Relaxed structures: CdTe

The crystal structure of CdTe was changed from wurtzite to P3m1, zinc blende or NiAs type. The composition was held, and the atoms and the lattice relaxed within each structure's symmetry.

CdTe (P63mc), relaxed in PBE+D3(BJ) (VASP):
{"group": "P6_3mc", "cell": {"a": 4.601, "c": 7.558}, "sites": [["Cd", "2b", "1/3", "2/3", 0.0015], ["Te", "2b", "1/3", "2/3", 0.3755]]}

CdTe (P3m1), unstable to distortion according to a learned potential, relaxed in PBE+D3(BJ) (VASP):
{"group": "P3m1", "cell": {"a": 4.573, "c": 4.307}, "sites": [["Cd", "1b", "1/3", "2/3", 0.535], ["Te", "1a", 0, 0, 0.342]]}

CdTe (F-43m), relaxed in PBE+D3(BJ) (VASP):
{"group": "F-43m", "cell": {"a": 6.518}, "sites": [["Cd", "4a", 0, 0, 0], ["Te", "4c", 0.25, 0.25, 0.25]]}

CdTe (P63/mmc), relaxed in PBE+D3(BJ) (VASP):
{"group": "P6_3/mmc", "cell": {"a": 4.256, "c": 7.059}, "sites": [["Cd", "2a", 0, 0, 0], ["Te", "2c", "1/3", "2/3", 0.25]]}
